Relaxed structures from a DFT study of Sn on Zr's site in ZrO2 (P21/c)

They can include metastable forms and reference structures, such as a clean host or a free molecule. Learned potentials proposed many of the starting structures, and made any amorphous part.

A periodic cell (O48SnZr23), relaxed in r2SCAN:
72
Lattice="6.0144 -5.2253 -5.2696 6.0144 5.2253 -5.2696 3.4302 0 10.5104" pbc="T T T"
O 8.534 0.878 -7.085
Zr 10.254 -0.228 -6.797
Zr 7.332 -2.841 -6.381
Zr 7.348 2.398 -6.374
O 9.074 -1.755 -6.085
O 10.923 1.267 -5.409
O 6.25 -1.254 -5.159
O 11.399 -1.277 -5.166
O 6.259 4 -5.138
O 8.068 -3.489 -4.459
O 8.096 1.743 -4.454
Zr 9.812 -2.409 -4.169
Zr 9.832 2.83 -4.177
Zr 12.064 0.214 -3.763
Zr 6.912 0.22 -3.744
O 8.647 -0.87 -3.465
O 5.358 -3.909 -2.778
O 5.339 1.348 -2.752
O 10.489 1.342 -2.77
O 5.82 -1.355 -2.525
O 10.976 -1.347 -2.536
O 5.839 3.881 -2.528
O 7.681 -4.364 -1.807
O 2.517 0.872 -1.824
O 7.664 0.864 -1.823
O 12.81 0.866 -1.841
Zr 14.553 -0.201 -1.556
Zr 4.247 -0.22 -1.534
Zr 9.405 -0.219 -1.547
Zr 6.491 -2.832 -1.115
Zr 6.491 2.39 -1.107
O 3.066 -1.742 -0.823
O 8.225 -1.745 -0.834
O 8.228 3.475 -0.831
O 4.909 1.264 -0.12
O 10.061 1.267 -0.134
O 5.398 -1.273 0.103
O 10.553 -1.267 0.093
O 7.233 -3.479 0.808
O 7.236 1.741 0.81
O 12.389 1.74 0.794
Zr 8.971 -2.388 1.084
Zr 8.969 2.834 1.091
Zr 6.05 0.217 1.514
Zr 11.205 0.22 1.506
Sn 0.922 0.185 1.568
O 2.664 -0.868 1.811
O 7.787 -0.868 1.795
O 12.933 -0.881 1.8
O 7.786 4.358 1.788
O 9.632 -3.88 2.484
O 4.482 1.343 2.511
O 9.634 1.345 2.498
O 4.961 -1.348 2.737
O 10.111 -1.34 2.722
O 10.112 3.882 2.733
O 6.807 0.872 3.435
Zr 3.409 -0.219 3.746
Zr 8.54 -0.214 3.716
Zr 5.624 -2.837 4.145
Zr 5.63 2.398 4.143
O 7.356 -1.743 4.42
O 7.377 3.479 4.425
O 9.176 -3.937 5.094
O 4.054 1.272 5.137
O 9.202 1.285 5.126
O 4.537 -1.272 5.373
O 6.379 1.743 6.061
Zr 8.118 -2.4 6.337
Zr 8.107 2.836 6.349
Zr 5.2 0.219 6.776
O 6.928 -0.875 7.055

A periodic cell (O48SnZr23, charge +2), relaxed in r2SCAN:
72
Lattice="6.0144 -5.2253 -5.2696 6.0144 5.2253 -5.2696 3.4302 0 10.5104" pbc="T T T"
O 8.524 0.848 -7.088
Zr 10.202 -0.26 -6.759
Zr 7.339 2.377 -6.395
O 9.01 -1.848 -5.949
O 10.894 1.29 -5.41
O 6.289 -1.299 -5.172
O 11.387 -1.261 -5.159
O 6.209 3.918 -5.175
O 8.081 1.745 -4.48
Zr 9.788 2.825 -4.187
Zr 9.917 -2.357 -4.083
Zr 6.919 0.22 -3.755
Zr 12.086 0.24 -3.786
O 7.984 -3.471 -3.531
O 8.679 -0.836 -3.464
O 10.531 1.357 -2.786
O 5.404 -3.972 -2.732
O 5.327 1.335 -2.743
O 5.793 -1.329 -2.548
O 10.994 -1.33 -2.534
O 5.827 3.879 -2.523
O 7.975 -3.954 -2.095
O 7.701 0.947 -1.88
O 12.904 0.964 -1.937
O 2.473 0.882 -1.763
Zr 9.398 -0.186 -1.553
Zr 14.545 -0.23 -1.587
Zr 4.208 -0.194 -1.533
Zr 6.409 -2.753 -1.128
Zr 6.49 2.381 -1.114
O 3.039 -1.736 -0.82
O 8.133 -1.613 -0.8
O 8.161 3.618 -0.812
O 10.098 1.288 -0.157
O 4.888 1.282 -0.103
O 5.374 -1.278 0.089
O 10.525 -1.278 0.076
O 7.331 -3.652 0.556
O 12.479 1.649 0.745
O 7.281 1.692 0.745
Zr 8.947 -2.397 1.011
Zr 8.973 2.836 1.071
Sn 0.776 0.038 1.495
Zr 6.082 0.213 1.495
Zr 11.219 0.212 1.479
O 7.721 -0.981 1.841
O 2.578 -0.845 1.819
O 7.747 4.288 1.838
O 12.892 -0.966 1.882
O 9.612 -3.879 2.444
O 4.553 1.347 2.503
O 9.648 1.329 2.464
O 4.94 -1.338 2.726
O 10.092 -1.338 2.671
O 10.097 3.879 2.717
O 6.851 0.899 3.4
Zr 3.473 -0.246 3.712
Zr 8.526 -0.216 3.705
Zr 10.704 -2.763 3.997
Zr 5.656 -2.838 4.134
Zr 5.642 2.391 4.143
O 7.372 -1.728 4.477
O 7.32 3.535 4.472
O 9.395 -3.973 5.141
O 4.069 1.251 5.103
O 9.193 1.251 5.12
O 4.549 -1.287 5.355
O 6.373 1.698 6.054
Zr 8.126 -2.391 6.35
Zr 8.066 2.781 6.35
Zr 5.179 0.194 6.772
O 6.898 -0.908 7.079

A periodic cell (O48SnZr23, charge -2), relaxed in r2SCAN:
72
Lattice="6.0144 -5.2253 -5.2696 6.0144 5.2253 -5.2696 3.4302 0 10.5104" pbc="T T T"
O 8.475 0.814 -7.058
Zr 10.272 -0.218 -6.81
Zr 7.348 -2.839 -6.365
Zr 7.325 2.393 -6.382
O 9.075 -1.715 -6.109
O 10.926 1.231 -5.33
O 6.132 3.797 -5.336
O 6.263 -1.268 -5.155
O 11.426 -1.276 -5.137
O 8.112 -3.343 -4.481
O 8.069 1.782 -4.429
Zr 9.825 -2.381 -4.186
Zr 9.857 2.803 -4.165
Zr 6.909 0.21 -3.752
Zr 12.057 0.209 -3.731
O 8.677 -0.822 -3.466
O 5.331 1.278 -2.769
O 10.474 1.346 -2.732
O 5.176 -3.778 -2.606
O 5.878 -1.337 -2.528
O 10.962 -1.335 -2.515
O 5.679 3.733 -2.448
O 2.524 0.853 -1.816
O 7.662 0.865 -1.812
O 12.795 0.852 -1.823
O 7.714 -4.343 -1.677
Zr 14.562 -0.223 -1.558
Zr 4.256 -0.249 -1.545
Zr 9.388 -0.224 -1.529
Zr 6.47 -2.859 -1.101
Zr 6.462 2.362 -1.102
O 3.061 -1.759 -0.821
O 8.212 -1.737 -0.821
O 8.213 3.46 -0.837
O 4.9 1.245 -0.121
O 10.051 1.263 -0.119
O 5.399 -1.282 0.099
O 10.531 -1.269 0.111
O 7.224 1.736 0.831
O 12.371 1.752 0.822
O 7.207 -3.454 0.867
Zr 8.964 -2.402 1.092
Zr 8.963 2.823 1.081
Sn 1.005 0.158 1.535
Zr 6.042 0.201 1.534
Zr 11.204 0.216 1.522
O 7.799 -0.858 1.792
O 12.926 -0.858 1.763
O 7.787 4.352 1.793
O 2.862 -0.871 1.858
O 9.657 -3.904 2.451
O 9.606 1.349 2.499
O 4.488 1.35 2.513
O 10.098 -1.358 2.727
O 10.143 3.876 2.669
O 5.092 -1.364 2.764
O 6.811 0.88 3.442
Zr 8.532 -0.235 3.729
Zr 3.409 -0.23 3.75
Zr 5.613 2.397 4.148
Zr 5.64 -2.841 4.163
O 7.25 3.535 4.435
O 7.333 -1.712 4.45
O 9.08 -3.849 4.967
O 9.189 1.217 5.131
O 4.066 1.27 5.15
O 4.526 -1.273 5.357
O 6.387 1.726 6.063
Zr 8.099 2.829 6.339
Zr 8.149 -2.439 6.361
Zr 5.211 0.201 6.772
O 6.946 -0.894 7.059

A periodic cell (O48SnZr23, charge -1, atomic moments summing to 0.9 μB), relaxed in r2SCAN:
72
Lattice="6.0144 -5.2253 -5.2696 6.0144 5.2253 -5.2696 3.4302 0 10.5104" pbc="T T T"
O 8.508 0.857 -7.078
Zr 10.268 -0.215 -6.81
Zr 7.344 -2.832 -6.379
Zr 7.337 2.404 -6.377
O 9.077 -1.73 -6.1
O 10.926 1.256 -5.372
O 6.259 -1.254 -5.16
O 11.416 -1.27 -5.158
O 6.211 3.912 -5.228
O 8.096 -3.417 -4.476
O 8.09 1.762 -4.449
Zr 9.823 -2.391 -4.184
Zr 9.852 2.818 -4.175
Zr 6.916 0.222 -3.752
Zr 12.064 0.215 -3.751
O 8.664 -0.844 -3.467
O 5.341 1.327 -2.765
O 10.489 1.348 -2.755
O 5.288 -3.847 -2.702
O 5.853 -1.335 -2.53
O 10.974 -1.336 -2.529
O 5.782 3.831 -2.504
O 7.705 -4.341 -1.76
O 2.524 0.869 -1.825
O 7.668 0.875 -1.823
O 12.811 0.866 -1.836
Zr 14.564 -0.209 -1.559
Zr 4.254 -0.229 -1.543
Zr 9.399 -0.215 -1.542
Zr 6.481 -2.84 -1.113
Zr 6.479 2.388 -1.112
O 3.068 -1.744 -0.825
O 8.219 -1.731 -0.828
O 8.223 3.481 -0.832
O 4.909 1.263 -0.129
O 10.061 1.271 -0.13
O 5.398 -1.268 0.1
O 10.545 -1.263 0.098
O 7.226 -3.467 0.826
O 7.236 1.743 0.813
O 12.387 1.75 0.802
Zr 8.971 -2.39 1.085
Zr 8.97 2.836 1.083
Zr 6.052 0.218 1.517
Zr 11.208 0.225 1.51
Sn 0.962 0.18 1.56
O 2.747 -0.879 1.837
O 7.791 -0.863 1.795
O 12.934 -0.865 1.777
O 7.789 4.358 1.79
O 9.648 -3.885 2.466
O 4.489 1.35 2.505
O 9.622 1.352 2.495
O 5.019 -1.35 2.745
O 10.106 -1.342 2.721
O 10.129 3.884 2.699
O 6.811 0.88 3.433
Zr 3.42 -0.222 3.745
Zr 8.54 -0.219 3.72
Zr 5.624 2.402 4.141
Zr 5.636 -2.835 4.15
O 7.346 -1.722 4.432
O 7.323 3.506 4.423
O 9.135 -3.888 5.033
O 4.06 1.276 5.138
O 9.198 1.26 5.124
O 4.538 -1.268 5.364
O 6.385 1.739 6.057
Zr 8.139 -2.413 6.346
Zr 8.109 2.839 6.337
Zr 5.209 0.216 6.77
O 6.94 -0.88 7.056

A periodic cell (O96SnZr47), relaxed in r2SCAN:
144
Lattice="-4.2916 10.4506 -5.2504 -4.2916 -10.4506 -5.2504 -6.8758 0 10.5295" pbc="T T T"
Sn -7.662 0.183 -8.93
O -9.226 1.316 -8.014
O -8.748 -1.337 -7.765
O -6.928 -4.354 -7.053
O -6.919 0.863 -7.047
Zr -10.348 -0.219 -6.765
Zr -8.102 -2.83 -6.341
Zr -8.102 2.396 -6.347
O -6.369 -1.745 -6.061
O -6.374 3.484 -6.064
O -4.559 -9.161 -5.394
O -4.534 -3.955 -5.363
O -9.685 1.274 -5.369
O -4.534 1.272 -5.361
O -4.53 6.511 -5.365
O -9.203 -1.266 -5.13
O -7.357 -3.481 -4.42
O -7.359 1.747 -4.424
O -7.357 6.971 -4.422
Zr -5.618 -7.627 -4.153
Zr -10.777 -2.397 -4.137
Zr -5.622 -2.394 -4.141
Zr -5.626 2.837 -4.141
Zr -5.624 8.064 -4.142
Zr -8.539 -5.01 -3.715
Zr -3.391 -5.009 -3.725
Zr -8.541 0.22 -3.718
Zr -3.389 0.222 -3.723
Zr -8.544 5.446 -3.714
Zr -3.39 5.452 -3.723
O -6.806 -6.097 -3.437
O -11.959 -0.874 -3.43
O -6.806 -0.868 -3.437
O -6.808 4.36 -3.435
O -10.116 -3.882 -2.724
O -4.962 -3.883 -2.732
O -10.116 1.344 -2.729
O -4.968 1.348 -2.733
O -4.965 6.58 -2.729
O -4.486 -6.582 -2.504
O -9.633 -1.346 -2.499
O -4.479 -1.345 -2.501
O -9.637 3.88 -2.492
O -4.483 3.886 -2.504
O -7.79 -4.357 -1.793
O -2.637 -4.358 -1.801
O -12.942 0.866 -1.794
O -7.793 0.868 -1.794
O -2.644 0.872 -1.806
O -7.792 6.096 -1.793
Zr -6.056 -5.446 -1.515
Zr -11.21 -0.219 -1.507
Zr -6.057 -0.219 -1.513
Zr -6.058 5.01 -1.512
Zr -8.972 -2.831 -1.086
Zr -3.814 -2.831 -1.092
Zr -8.975 2.393 -1.083
Zr -3.824 2.397 -1.093
Zr -8.976 7.617 -1.084
O -7.241 -6.965 -0.804
O -12.386 -1.747 -0.799
O -7.237 -1.744 -0.805
O -2.065 -1.75 -0.814
O -7.242 3.485 -0.804
O -2.09 3.486 -0.817
O -7.237 8.706 -0.809
O -10.547 -3.958 -0.096
O -5.392 -3.957 -0.104
O -10.549 1.265 -0.094
O -5.398 1.267 -0.103
O -10.55 6.489 -0.093
O -5.389 6.493 -0.103
O -10.065 -6.494 0.133
O -4.911 -6.493 0.126
O -10.062 -1.27 0.134
O -4.908 -1.268 0.126
O -10.076 3.948 0.14
O -4.915 3.957 0.126
O -8.217 -8.711 0.831
O -13.374 -3.479 0.845
O -8.22 -3.485 0.838
O -13.404 1.721 0.846
O -8.22 1.74 0.836
O -3.071 1.743 0.825
O -8.22 6.964 0.835
Zr -6.487 -7.618 1.115
Zr -11.64 -2.395 1.123
Zr -6.486 -2.396 1.118
Zr -11.663 2.813 1.132
Zr -6.489 2.831 1.116
Zr -9.404 -5.009 1.545
Zr -9.404 0.217 1.544
Zr -4.25 0.22 1.535
Zr -9.409 5.439 1.543
O -7.673 -6.101 1.831
O -12.805 -0.87 1.837
O -7.669 -0.871 1.824
O -2.517 -0.874 1.822
O -12.827 4.352 1.839
O -7.672 4.355 1.825
O -10.977 -3.882 2.536
O -5.829 -3.884 2.53
O -10.976 1.342 2.54
O -5.823 1.343 2.526
O -10.978 6.569 2.536
O -10.5 -6.572 2.761
O -10.499 -1.346 2.767
O -5.342 -1.345 2.756
O -10.501 3.879 2.765
O -5.344 3.88 2.753
O -10.498 9.105 2.771
O -8.655 -4.363 3.471
O -8.653 0.868 3.468
O -3.49 0.876 3.454
O -8.653 6.096 3.465
Zr -6.919 -0.22 3.747
Zr -6.917 5.008 3.744
Zr -6.924 -5.455 3.755
Zr -12.07 -5.445 3.755
Zr -12.053 -0.22 3.77
Zr -12.069 5.011 3.756
Zr -9.847 -8.071 4.173
Zr -9.833 -2.835 4.176
Zr -9.833 2.397 4.174
Zr -4.682 2.395 4.164
Zr -9.827 7.623 4.175
O -8.11 -6.981 4.468
O -8.1 -1.747 4.454
O -8.1 3.484 4.452
O -6.255 1.268 5.153
O -10.93 -6.487 5.392
O -10.921 -1.267 5.398
O -5.775 -1.272 5.387
O -10.927 3.966 5.396
O -10.912 9.231 5.418
O -9.084 -3.485 6.098
O -9.084 1.747 6.096
Zr -7.352 -2.393 6.38
Zr -7.35 2.834 6.373
Zr -5.109 0.217 6.792
O -8.533 -0.866 7.081
O -8.534 4.359 7.081
O -6.687 1.342 7.775
Zr -7.78 -0.204 9.008

A periodic cell (O96SnZr47, charge +2), relaxed in r2SCAN:
144
Lattice="-4.2916 10.4506 -5.2504 -4.2916 -10.4506 -5.2504 -6.8758 0 10.5295" pbc="T T T"
Sn -7.794 0.031 -9.004
O -9.163 1.27 -7.96
O -8.752 -1.35 -7.757
O -6.608 1.27 -7.32
O -6.921 -4.331 -7.061
Zr -10.381 -0.227 -6.737
Zr -8.112 -2.839 -6.328
Zr -8.166 2.472 -6.328
O -6.43 -1.612 -6.045
O -6.448 3.59 -6.001
O -4.537 -3.96 -5.37
O -4.509 1.247 -5.377
O -9.696 1.289 -5.353
O -4.538 6.485 -5.359
O -9.216 -1.265 -5.123
O -7.256 1.573 -4.632
O -7.336 -3.498 -4.453
O -7.373 6.917 -4.441
Zr -5.628 2.826 -4.163
Zr -5.606 -7.621 -4.136
Zr -10.784 -2.389 -4.121
Zr -5.627 -2.384 -4.142
Zr -5.683 8.004 -4.145
Zr -8.544 -5.006 -3.723
Zr -3.379 -5.001 -3.725
Zr -8.534 0.213 -3.724
Zr -3.386 0.214 -3.725
Zr -8.563 5.422 -3.69
Zr -3.401 5.433 -3.727
O -6.814 -6.117 -3.44
O -11.972 -0.86 -3.405
O -6.838 -0.922 -3.391
O -6.863 4.263 -3.385
O -10.115 -3.88 -2.726
O -4.972 -3.877 -2.737
O -10.108 1.336 -2.72
O -4.949 1.342 -2.744
O -4.976 6.561 -2.727
O -4.508 -6.559 -2.511
O -9.638 -1.334 -2.491
O -4.484 -1.338 -2.512
O -9.664 3.87 -2.475
O -4.48 3.881 -2.508
O -7.741 0.938 -1.863
O -7.791 -4.337 -1.81
O -2.636 -4.332 -1.827
O -2.611 0.883 -1.815
O -7.782 6.098 -1.805
O -12.978 0.881 -1.71
Zr -6.086 -5.43 -1.516
Zr -11.221 -0.208 -1.491
Zr -6.054 -0.221 -1.516
Zr -6.059 4.988 -1.505
Zr -8.976 -2.815 -1.086
Zr -3.841 -2.838 -1.106
Zr -8.964 2.387 -1.083
Zr -3.81 2.393 -1.1
Zr -8.983 7.598 -1.085
O -7.256 -6.951 -0.779
O -12.411 -1.735 -0.785
O -7.256 -1.714 -0.778
O -2.105 -1.749 -0.813
O -7.254 3.5 -0.771
O -2.048 3.463 -0.806
O -7.255 8.704 -0.788
O -12.451 3.38 -0.646
O -5.408 -3.97 -0.1
O -10.555 -3.941 -0.097
O -10.567 1.282 -0.071
O -5.366 1.269 -0.106
O -10.554 6.473 -0.089
O -5.392 6.492 -0.098
O -10.062 -6.482 0.125
O -4.915 -6.511 0.132
O -10.078 -1.262 0.137
O -4.908 -1.278 0.125
O -4.899 3.948 0.123
O -10.068 3.95 0.157
O -13.385 -3.484 0.84
O -8.212 -3.499 0.834
O -8.2 1.713 0.815
O -3.004 1.697 0.808
O -8.22 6.971 0.839
O -8.232 -8.719 0.851
Zr -6.513 -7.633 1.13
Zr -11.66 -2.404 1.106
Zr -6.477 -2.405 1.123
Zr -6.476 2.828 1.117
Zr -11.543 2.861 1.219
Zr -9.402 -4.992 1.528
Zr -9.364 0.205 1.536
Zr -4.243 0.211 1.531
Zr -9.381 5.456 1.549
O -7.659 -0.894 1.839
O -2.515 -0.897 1.843
O -13.475 1.741 1.778
O -7.666 4.346 1.832
O -12.796 4.37 1.849
O -7.719 -6.152 1.893
O -12.867 -0.853 1.853
O -10.973 -3.881 2.528
O -5.853 -3.916 2.544
O -10.899 1.341 2.543
O -5.811 1.334 2.521
O -10.969 6.569 2.537
O -10.52 -6.559 2.726
O -5.333 3.879 2.748
O -5.328 -1.363 2.756
O -10.517 -1.348 2.759
O -10.479 3.882 2.777
O -10.501 9.104 2.767
O -8.674 -4.408 3.492
O -8.625 0.854 3.472
O -3.481 0.89 3.451
O -8.64 6.097 3.464
Zr -6.901 5.014 3.738
Zr -6.949 -5.484 3.784
Zr -12.089 -5.426 3.752
Zr -11.976 -0.249 3.751
Zr -6.9 -0.229 3.75
Zr -12.083 5.023 3.765
Zr -9.896 -7.986 4.055
Zr -9.817 -2.849 4.178
Zr -9.802 2.38 4.182
Zr -4.689 2.396 4.165
Zr -9.831 7.6 4.163
O -8.092 -1.763 4.449
O -8.092 3.488 4.448
O -11.208 -9.203 5.192
O -6.25 1.266 5.153
O -10.894 -6.515 5.388
O -10.914 -1.287 5.387
O -5.772 -1.275 5.391
O -10.942 3.937 5.394
O -10.977 9.141 5.375
O -9.081 -3.49 6.087
O -9.078 1.735 6.09
Zr -7.364 2.837 6.344
Zr -7.343 -2.406 6.373
Zr -5.121 0.204 6.803
O -8.532 -0.884 7.088
O -8.544 4.358 7.084
O -6.706 1.352 7.762
Zr -7.792 -0.238 8.982

A periodic cell (O96SnZr47, charge -2), relaxed in r2SCAN:
144
Lattice="-4.2916 10.4506 -5.2504 -4.2916 -10.4506 -5.2504 -6.8758 0 10.5295" pbc="T T T"
Sn -7.563 0.163 -8.973
O -8.922 -1.492 -7.683
O -6.924 -4.365 -7.064
O -6.878 0.887 -6.917
Zr -10.336 -0.218 -6.773
Zr -8.122 -2.861 -6.348
Zr -8.126 2.37 -6.338
O -6.375 -1.764 -6.081
O -6.379 3.493 -6.058
O -4.649 -9.059 -5.537
O -4.528 -3.951 -5.37
O -4.534 6.434 -5.368
O -9.694 1.243 -5.293
O -4.504 1.27 -5.347
O -9.2 -1.28 -5.101
O -7.36 -3.493 -4.41
O -7.383 1.769 -4.375
O -7.371 6.958 -4.432
Zr -5.627 -2.398 -4.156
Zr -5.638 8.052 -4.161
Zr -5.586 -7.662 -4.144
Zr -10.773 -2.396 -4.136
Zr -5.627 2.825 -4.15
Zr -8.525 -5.029 -3.719
Zr -3.379 -5.006 -3.73
Zr -8.551 0.215 -3.706
Zr -3.387 0.22 -3.724
Zr -8.538 5.436 -3.726
Zr -3.387 5.435 -3.738
O -6.793 -6.112 -3.44
O -11.943 -0.871 -3.421
O -6.81 -0.869 -3.448
O -6.808 4.352 -3.44
O -4.97 6.5 -2.759
O -10.104 -3.89 -2.732
O -4.968 -3.882 -2.746
O -10.124 1.342 -2.698
O -4.981 1.334 -2.741
O -5.132 -8.995 -2.586
O -4.43 -6.543 -2.518
O -9.635 -1.354 -2.486
O -4.494 -1.35 -2.522
O -9.62 3.872 -2.506
O -4.48 3.857 -2.516
O -7.784 -4.378 -1.795
O -2.631 -4.347 -1.807
O -7.8 0.845 -1.774
O -12.941 0.856 -1.783
O -2.659 0.864 -1.821
O -7.788 6.085 -1.796
Zr -6.04 -5.467 -1.532
Zr -11.215 -0.228 -1.49
Zr -6.052 -0.224 -1.524
Zr -6.049 4.997 -1.529
Zr -8.962 -2.847 -1.096
Zr -3.831 -2.834 -1.107
Zr -8.972 2.385 -1.083
Zr -3.811 2.388 -1.098
Zr -8.958 7.62 -1.088
O -7.228 -6.984 -0.813
O -12.386 -1.759 -0.798
O -7.231 -1.763 -0.825
O -2.196 -1.689 -0.815
O -7.231 3.463 -0.822
O -2.121 3.519 -0.815
O -7.254 8.71 -0.785
O -10.524 -3.982 -0.106
O -5.407 -3.973 -0.113
O -10.541 1.258 -0.084
O -5.399 1.262 -0.115
O -10.536 6.496 -0.095
O -5.397 6.48 -0.108
O -10.05 -6.504 0.128
O -4.913 -6.501 0.119
O -10.043 -1.284 0.13
O -4.932 -1.272 0.116
O -10.031 3.964 0.123
O -4.915 3.953 0.115
O -8.214 -8.702 0.837
O -8.219 -3.483 0.834
O -8.22 1.74 0.839
O -3.08 1.753 0.829
O -13.35 1.901 0.809
O -8.216 6.961 0.842
O -13.383 -3.462 0.856
Zr -6.477 -7.632 1.117
Zr -11.603 -2.42 1.126
Zr -6.483 -2.402 1.108
Zr -11.63 2.842 1.106
Zr -6.482 2.822 1.104
Zr -9.388 -5.023 1.54
Zr -4.245 0.212 1.523
Zr -9.394 5.439 1.549
Zr -9.407 0.207 1.554
O -7.646 -6.085 1.801
O -7.648 -0.862 1.804
O -2.534 -0.865 1.8
O -12.779 4.408 1.81
O -7.655 4.351 1.81
O -12.578 -0.856 1.865
O -10.963 -3.897 2.532
O -5.812 -3.885 2.515
O -5.83 1.343 2.508
O -10.965 6.578 2.533
O -10.953 1.356 2.551
O -5.338 -1.359 2.741
O -5.332 3.869 2.745
O -10.463 9.11 2.708
O -10.487 -6.572 2.755
O -10.369 -1.367 2.794
O -10.476 3.889 2.77
O -8.63 -4.355 3.453
O -3.544 0.825 3.472
O -8.63 0.867 3.467
O -8.64 6.066 3.47
Zr -6.894 -5.441 3.737
Zr -6.9 -0.222 3.732
Zr -6.909 4.997 3.734
Zr -12.071 -5.453 3.756
Zr -12.04 -0.228 3.777
Zr -12.072 4.991 3.753
Zr -9.829 -8.057 4.172
Zr -9.811 -2.841 4.175
Zr -9.823 2.391 4.173
Zr -4.668 2.382 4.152
Zr -9.848 7.622 4.164
O -8.059 -6.949 4.403
O -8.069 -1.75 4.449
O -8.079 3.468 4.442
O -6.24 1.265 5.133
O -11.047 9.018 5.209
O -10.921 -6.468 5.379
O -10.92 -1.273 5.397
O -5.754 -1.268 5.363
O -10.906 3.93 5.392
O -9.07 -3.47 6.099
O -9.059 1.734 6.093
Zr -7.329 -2.388 6.368
Zr -7.332 2.823 6.37
Zr -5.098 0.212 6.779
O -8.527 -0.872 7.076
O -8.519 4.349 7.074
O -6.657 1.331 7.729
Zr -7.772 -0.221 8.997

A periodic cell (O96SnZr47, charge -1, atomic moments summing to 0.8 μB), relaxed in r2SCAN:
144
Lattice="-4.2916 10.4506 -5.2504 -4.2916 -10.4506 -5.2504 -6.8758 0 10.5295" pbc="T T T"
Sn -7.609 0.178 -8.94
O -8.812 -1.397 -7.735
O -6.926 -4.356 -7.061
O -6.897 0.876 -6.998
Zr -10.338 -0.218 -6.771
Zr -8.114 -2.84 -6.346
Zr -8.116 2.383 -6.346
O -6.372 -1.75 -6.066
O -6.375 3.491 -6.06
O -4.599 -9.112 -5.457
O -4.529 -3.951 -5.368
O -4.516 1.271 -5.355
O -4.532 6.473 -5.365
O -9.688 1.259 -5.328
O -9.199 -1.272 -5.114
O -7.358 -3.485 -4.419
O -7.368 1.751 -4.404
O -7.366 6.961 -4.429
Zr -5.627 8.056 -4.153
Zr -5.601 -7.643 -4.148
Zr -10.774 -2.396 -4.136
Zr -5.625 -2.395 -4.148
Zr -5.627 2.829 -4.147
Zr -8.531 -5.015 -3.717
Zr -3.383 -5.005 -3.729
Zr -8.545 0.218 -3.709
Zr -3.383 0.221 -3.721
Zr -8.541 5.441 -3.721
Zr -3.385 5.44 -3.732
O -6.801 -6.101 -3.438
O -11.952 -0.873 -3.426
O -6.808 -0.87 -3.438
O -6.809 4.354 -3.437
O -5.017 -9.074 -2.682
O -10.11 -3.886 -2.727
O -4.963 -3.881 -2.74
O -10.119 1.344 -2.714
O -4.971 1.34 -2.737
O -4.962 6.541 -2.744
O -4.456 -6.556 -2.513
O -9.633 -1.35 -2.492
O -4.486 -1.345 -2.51
O -9.627 3.875 -2.497
O -4.481 3.874 -2.511
O -7.785 -4.364 -1.795
O -2.632 -4.352 -1.805
O -12.939 0.862 -1.792
O -7.793 0.861 -1.785
O -2.651 0.868 -1.81
O -7.788 6.089 -1.796
Zr -6.047 -5.456 -1.524
Zr -11.211 -0.225 -1.5
Zr -6.055 -0.221 -1.517
Zr -6.051 5.002 -1.52
Zr -8.967 -2.838 -1.091
Zr -3.822 -2.833 -1.099
Zr -8.972 2.389 -1.082
Zr -3.815 2.394 -1.095
Zr -8.966 7.616 -1.086
O -7.235 -6.974 -0.808
O -7.235 -1.75 -0.812
O -12.386 -1.749 -0.794
O -2.124 -1.726 -0.818
O -7.237 3.477 -0.811
O -2.104 3.503 -0.818
O -7.245 8.705 -0.797
O -10.534 -3.97 -0.102
O -5.399 -3.964 -0.109
O -10.542 1.26 -0.091
O -5.397 1.265 -0.109
O -10.542 6.492 -0.095
O -5.394 6.487 -0.107
O -10.056 -6.498 0.13
O -4.912 -6.496 0.123
O -10.052 -1.275 0.133
O -4.918 -1.27 0.121
O -10.051 3.959 0.132
O -4.914 3.957 0.122
O -8.214 -8.707 0.832
O -13.375 -3.476 0.849
O -8.217 -3.485 0.834
O -8.217 1.739 0.837
O -3.078 1.749 0.827
O -13.373 1.803 0.825
O -8.216 6.962 0.837
Zr -6.48 -7.624 1.116
Zr -11.619 -2.41 1.124
Zr -6.483 -2.398 1.111
Zr -11.645 2.829 1.118
Zr -6.483 2.828 1.11
Zr -9.396 -5.014 1.542
Zr -9.4 0.214 1.547
Zr -4.245 0.217 1.53
Zr -9.403 5.443 1.548
O -7.66 -6.094 1.818
O -7.659 -0.869 1.816
O -2.523 -0.871 1.81
O -12.804 4.379 1.827
O -7.664 4.353 1.818
O -12.711 -0.875 1.856
O -10.968 -3.889 2.535
O -5.82 -3.882 2.521
O -10.962 1.344 2.543
O -5.826 1.343 2.517
O -10.973 6.576 2.534
O -5.339 -1.353 2.749
O -5.338 3.876 2.749
O -10.479 9.108 2.74
O -10.495 -6.568 2.756
O -10.442 -1.355 2.778
O -10.487 3.884 2.769
O -8.639 -4.358 3.461
O -8.641 0.868 3.466
O -3.515 0.853 3.462
O -8.646 6.086 3.469
Zr -6.906 -5.448 3.745
Zr -6.908 -0.222 3.738
Zr -6.913 5.003 3.739
Zr -12.071 -5.448 3.756
Zr -12.041 -0.226 3.774
Zr -12.068 5.002 3.755
Zr -9.838 -8.061 4.171
Zr -9.82 -2.838 4.174
Zr -9.826 2.394 4.174
Zr -4.675 2.387 4.158
Zr -9.84 7.627 4.173
O -8.086 -6.96 4.438
O -8.09 3.477 4.447
O -8.085 -1.746 4.45
O -6.248 1.265 5.142
O -10.969 9.133 5.329
O -10.922 -6.475 5.386
O -10.916 -1.273 5.4
O -5.764 -1.269 5.374
O -10.919 3.947 5.394
O -9.074 -3.477 6.096
O -9.071 1.741 6.094
Zr -7.338 -2.389 6.373
Zr -7.338 2.828 6.37
Zr -5.102 0.216 6.784
O -8.527 -0.869 7.074
O -8.525 4.351 7.078
O -6.67 1.337 7.752
Zr -7.772 -0.213 9.004
